Crystal record: InGaAl4As4Sb2 (Cm)

This crystal was modelled from GaAl2As2Sb (Imm2; itself made from AlAs by substitution) by replacing 50% of the Ga by In in an ordered pattern.

How was it computed?
PBEsol: plane-wave DFT (VASP), gave the structure
PBE0@PBE: hybrid DFT (GPAW), at the PBEsol geometry
PET-OMat-S+D3(BJ): machine-learned potential, relaxed for itself

Computing times, on virtual CPUs of a shared server
Method | k-points | One run
PBEsol (VASP) | 4×4×4 | not given
TPSS (VASP) | 4×4×4 | not given
PBE0@PBE (GPAW) | 2×2×2 | 4.7 min on 2 CPUs
PET-OMat-S+D3(BJ) | n/a | under 1 s on 1 CPU
One run is the wall time to compute the 12-atom cell from scratch, at fixed geometry with those k-points, plus any analysis of its bands, orbitals and charges, which differs between methods.

Where are the atoms?
The crystal is monoclinic (Cm). Its primitive cell in POSCAR format:
InGaAl4As4Sb2
1.0
4.1671 0 -5.8811
4.1675 0 5.8814
-2.0837 -6.266 -2.9407
Al In Ga As Sb
4 1 1 4 2
Direct
0.5055 0.6715 0.357
0.0066 0.1702 0.3502
0.0066 0.82 0.6498
0.5055 0.3145 0.643
0.9874 0.5135 0
0.4882 0.0104 0
0.8703 0.8095 0.3552
0.3735 0.2915 0.334
0.3735 0.9575 0.666
0.8703 0.4544 0.6448
0.3918 0.6272 0
0.8707 0.1099 0

What does the calculation predict?
Property | PBEsol | PBE0@PBE | PET-OMat-S+D3(BJ)
Band gap (eV) | 0.73 | 2.12 | n/a
Formation energy (eV/atom) | −0.265 | n/a | −0.235
Volume per atom (Å³) | 25.60 | n/a | 25.56
Bulk modulus (GPa) | n/a | n/a | 62

In PBEsol the gap is nearly direct in this ordered cell; the valence edge is mainly Sb p and As p; the conduction edge is mainly As s and Al s.

What is known of its stability?
At 0 K, PET-OMat-S+D3(BJ) finds no imaginary vibration at the zone centre. Its PBEsol energy of mixing from GaAl2As2Sb and InAl2As2Sb in the Imm2 structure is +4 meV/atom.